Relaxed structures: ScInAl2O6

In ScInAl2O6, one O atom in 24 (site 2 of 3) was replaced by P or Cl. All runs used one cell of 40 atoms, in which the atoms and the lattice relaxed.

ScInAl2O6 (P-3m1), relaxed in r2SCAN (VASP):
{"group": "P-3m1", "cell": {"a": 3.24, "c": 11.701}, "sites": [["Al", "2d", "1/3", "2/3", 0.2549], ["In", "1a", 0, 0, 0], ["O", "2c", 0, 0, 0.2553], ["O", "2d", "1/3", "2/3", 0.0941], ["O", "2d", "1/3", "2/3", 0.4135], ["Sc", "1b", 0, 0, 0.5]]}

ScInAl2O6 (P-3m1), relaxed in BLYP (SIESTA):
{"group": "P-3m1", "cell": {"a": 3.311, "c": 11.948}, "sites": [["Al", "2d", "1/3", "2/3", 0.7434], ["In", "1a", 0, 0, 0], ["O", "2c", 0, 0, 0.2568], ["O", "2d", "1/3", "2/3", 0.5846], ["O", "2d", "1/3", "2/3", 0.9051], ["Sc", "1b", 0, 0, 0.5]]}

Cl substituting for O (site 2 of 3) in ScInAl2O6 (P-3m1), 1 in 24, relaxed in r2SCAN (VASP):
{"group": "P3m1", "cell": {"a": 6.511, "c": 12.074}, "sites": [["Al", "1a", 0, 0, 0.7127], ["Al", "1b", "1/3", "2/3", 0.2649], ["Al", "3d", 0.0016, 0.5008, 0.7425], ["Al", "3d", 0.3363, 0.1681, 0.2584], ["Cl", "1a", 0, 0, 0.8978], ["In", "1c", "2/3", "1/3", 0.9919], ["In", "3d", 0.1764, 0.3528, 0.0187], ["O", "1a", 0, 0, 0.5693], ["O", "1b", "1/3", "2/3", 0.1128], ["O", "1b", "1/3", "2/3", 0.415], ["O", "1c", "2/3", "1/3", 0.2573], ["O", "1c", "2/3", "1/3", 0.7432], ["O", "3d", 0.0008, 0.5004, 0.5842], ["O", "3d", 0.0103, 0.5051, 0.9042], ["O", "3d", 0.1638, 0.3276, 0.7335], ["O", "3d", 0.1663, 0.3325, 0.2624], ["O", "3d", 0.3336, 0.1668, 0.0994], ["O", "3d", 0.339, 0.1695, 0.4134], ["Sc", "1c", "2/3", "1/3", 0.5033], ["Sc", "3d", 0.168, 0.336, 0.4938]]}

Cl substituting for O (site 2 of 3) in ScInAl2O6 (P-3m1), 1 in 24, relaxed in PBEsol (GPAW):
{"group": "P3m1", "cell": {"a": 6.516, "c": 12.068}, "sites": [["Al", "1a", 0, 0, 0.7118], ["Al", "1b", "1/3", "2/3", 0.2653], ["Al", "3d", 0.0018, 0.5009, 0.7423], ["Al", "3d", 0.3363, 0.1681, 0.2588], ["Cl", "1a", 0, 0, 0.8976], ["In", "1c", "2/3", "1/3", 0.9921], ["In", "3d", 0.1762, 0.3525, 0.0184], ["O", "1a", 0, 0, 0.5674], ["O", "1b", "1/3", "2/3", 0.1118], ["O", "1b", "1/3", "2/3", 0.4166], ["O", "1c", "2/3", "1/3", 0.2574], ["O", "1c", "2/3", "1/3", 0.7434], ["O", "3d", 0.0006, 0.5003, 0.5829], ["O", "3d", 0.0107, 0.5053, 0.9054], ["O", "3d", 0.1639, 0.3277, 0.7332], ["O", "3d", 0.1663, 0.3326, 0.2631], ["O", "3d", 0.3336, 0.1668, 0.0986], ["O", "3d", 0.3391, 0.1695, 0.4148], ["Sc", "1c", "2/3", "1/3", 0.5033], ["Sc", "3d", 0.168, 0.336, 0.4936]]}

Cl substituting for O (site 2 of 3) in ScInAl2O6 (P-3m1), 1 in 24, relaxed in BLYP (SIESTA):
{"group": "P3m1", "cell": {"a": 6.662, "c": 12.335}, "sites": [["Al", "1a", 0, 0, 0.7108], ["Al", "1b", "1/3", "2/3", 0.2665], ["Al", "3d", 0.0012, 0.5006, 0.7404], ["Al", "3d", 0.3363, 0.1682, 0.2601], ["Cl", "1a", 0, 0, 0.8965], ["In", "1c", "2/3", "1/3", 0.9901], ["In", "3d", 0.176, 0.352, 0.0194], ["O", "1a", 0, 0, 0.5678], ["O", "1b", "1/3", "2/3", 0.1138], ["O", "1b", "1/3", "2/3", 0.4171], ["O", "1c", "2/3", "1/3", 0.2597], ["O", "1c", "2/3", "1/3", 0.7427], ["O", "3d", 0.0109, 0.5055, 0.9041], ["O", "3d", 0.1638, 0.3277, 0.7315], ["O", "3d", 0.1665, 0.333, 0.2639], ["O", "3d", 0.3342, 0.1671, 0.1007], ["O", "3d", 0.3377, 0.1689, 0.4152], ["O", "3d", 0.5004, 0.0008, 0.5819], ["Sc", "1c", "2/3", "1/3", 0.5011], ["Sc", "3d", 0.168, 0.336, 0.4941]]}
